Magnetic moments of Co6InO8 (I4/mmm)

The starting structure is that of Cu6InO8 (R-3m), with Cu replaced by Co.

Method
VASP relaxed the atoms and the lattice in PBE+U, with PBE PAW potentials (O, Co, In_d), a 520 eV cutoff, Gaussian smearing of 0.05 eV, U = 3.32 eV on Co d and 4×4×4 k-points along the computed cell's own vectors. r2SCAN was run once at that geometry, with no U, from the same starting spins. The spins are collinear and spin–orbit coupling is left out, so no moment has an orbital part. An atom's moment is the part within a sphere round it, so the atoms' moments needn't add up to the cell's. In a test, such moments on V to Ni lay typically 0.2 to 0.4 μB from measured ordered moments. In a test, a search of spin orders like the one below ended with antiparallel spins for three in four known antiferromagnets, and with parallel ones for seven in eight ferromagnets.

Computing times, on virtual CPUs of a shared server
Method | k-points | Work | Runs | Total CPU time
PBE+U (VASP) | 4×4×4 | 1 cell of 15 atoms, relaxed | 32 | 21 h
r2SCAN (VASP) | 4×4×4 | 1 cell of 15 atoms, fixed geometry | 1 | 80 min
A total includes any relaxation, mostly from another method's geometry, and further runs for band edges, spin states, other properties or references, whose cells and meshes can differ.

In a metal, r2SCAN tends to overstate moments. The PBE+U formation energy is against the pure elements, each relaxed by the same method but with no U on Co. It includes the fitted corrections of Wang et al. (2021) that the Materials Project uses: −0.687 eV for each O and −1.638 eV for each Co. In a test on known compounds, such values lay typically 0.05 eV per atom from measured enthalpies, and over 0.18 in one case of ten. It doesn't show whether the crystal is stable against other compounds.

Results
Property | Method and value
Net spin moment of the 15-atom cell | PBE+U gives 0.06 μB, r2SCAN gives 0.78 μB
Formation energy | PBE+U gives −1.244 eV/atom
Volume | PBE+U gives 13.76 Å³ per atom

In PBE+U the state given has antiparallel spins that cancel, and no gap or one of under 0.1 eV. Its spins started with sizes of 4 μB on Co. The crystal was first relaxed from a start with parallel spins, and two other patterns of signs were then tried at that geometry. The lower lay 42 meV per atom of Co below the first state, so it was relaxed in its turn and is the one given. The first had parallel spins, with a net moment of 17.00 μB for this cell. An order that wasn't tried may lie lower. The relaxation kept the symmetry of the atoms and their starting spins. Any distortions of under 0.02 Å were then averaged out. The crystal started in the space group R-3m and ended in I4/mmm. That change may belong to this one state at 0 K, and need not be seen in a sample. r2SCAN reached another spin state than PBE+U did.

Structure
The crystal is tetragonal (I4/mmm). Its 15-atom cell in fractional coordinates:
a, b, c = 6.657, 6.622, 6.622 Å; α, β, γ = 60.35°, 59.82°, 59.82°
O 0.8568 0.8613 0.4252
O 0.8568 0.4252 0.8613
O 0.8613 0.8568 0.8568
O 0.1432 0.5748 0.1387
O 0.4252 0.8568 0.8568
O 0.5748 0.1432 0.1432
O 0.1432 0.1387 0.5748
O 0.1387 0.1432 0.1432
Co 0.5 0 0.5
Co 0.5 0 0
Co 0.5 0.5 0
Co 0 0.5 0
Co 0 0.5 0.5
Co 0 0 0.5
In 0 0 0

Spin moments in μB, in the same order of atoms:
PBE+U: 0.04 0.04 −0.04 0.04 −0.04 −0.04 0.04 −0.04 −2.51 −2.62 2.52 −2.51 2.62 2.52 0.00
r2SCAN: 0.08 0.08 −0.02 0.08 −0.02 −0.02 0.08 −0.02 −2.27 −2.52 2.50 −2.27 2.58 2.50 0.00